Sn3GeSe4 (Imma)

Sn3GeSe4 was modelled from Pb3GeTe4 (P4/mmm) by replacing Te by Se, then replacing Pb by Sn, then rearranging the Ge and Sn atoms into a pattern of space group Imma.

r2SCAN: meta-GGA DFT (VASP), gave the structure
HSE06: hybrid DFT (VASP), at the r2SCAN geometry
PBEsol: plane-wave DFT (VASP), relaxed for itself
MACE-MPA-0: machine-learned potential, relaxed for itself

Computing times, on virtual CPUs of a shared Intel Xeon server
Method | k-points | One run
r2SCAN (VASP) | 4×4×4 | not given
r2SCAN (GPAW) | 4×4×4 | 67 min on 8 CPUs
PBEsol (VASP) | 4×4×4 | not given
mBJ (VASP) | 4×4×4 | not given
HSE06 (VASP) | 2×2×2 | not given
MACE-MPA-0 | n/a | under 1 s on 1 CPU
One run is the wall time to compute the 16-atom cell from scratch, at fixed geometry with those k-points, plus any analysis of its bands, orbitals and charges, which differs between methods.

A machine-learned potential finds that this structure, once disturbed, distorts and gains at least 14 meV per atom.

The crystal is orthorhombic, Imma (No. 74), with a = 5.969 Å, b = 5.970 Å, c = 24.668 Å. Its sites are Ge 4e (0, 1/4, 0.0722); Sn 4e (0, 1/4, 0.5655), 4e (0, 1/4, 0.3201), 4e (0, 3/4, 0.1784); Se 4e (0, 1/4, 0.1741), 4e (0, 1/4, 0.6784), 4e (0, 1/4, 0.4305), 4e (0, 3/4, 0.0676). Ge has 5 Se at 2.51 to 2.99 Å.

Property | Method and value
Band gap (eV) | r2SCAN gives 0.57, HSE06 gives 0.83, PBEsol gives 0.00
Formation energy (eV/atom) | r2SCAN gives −0.329, PBEsol gives −0.373, MACE-MPA-0 gives −0.366
Volume per atom (Å³) | r2SCAN gives 27.47, PBEsol gives 25.16, MACE-MPA-0 gives 27.07
Harmonic-mean electron mass (m_e) | r2SCAN gives 0.139
Harmonic-mean hole mass (m_e) | r2SCAN gives 0.14

In r2SCAN the gap is nearly direct in this ordered cell; the valence edge is mainly Se p and Sn s.

The polar vibrations of monochalcogenides of Ge, Sn or Pb are sensitive to the pseudopotential, the basis and, with a narrow gap or none, the k-mesh. Under one functional, two programs can differ on them by tens of cm⁻¹, and even on whether the cell is stable, so a difference between methods needn't come from the functional. At 0 K, local-orbital LDA in the program CP2K finds it unstable, with imaginary vibration at the zone centre (down to 96i cm⁻¹).